Relaxed structures: MgZnO2

In MgZnO2, a fraction x of the Mg atoms was replaced by Hg. Every composition used one cell of 12 atoms with 3 of these sites, and the atoms and the lattice relaxed.

HgZnO2 (C2), relaxed in PBEsol (VASP):
{"group": "C2", "cell": {"a": 4.704, "b": 4.706, "c": 5.197, "beta": 90.04}, "sites": [["Hg", "2a", 0, 0.0007, 0], ["O", "4c", 0.2498, 0.7497, 0.2965], ["Zn", "2b", 0, 0.4998, 0.5]]}
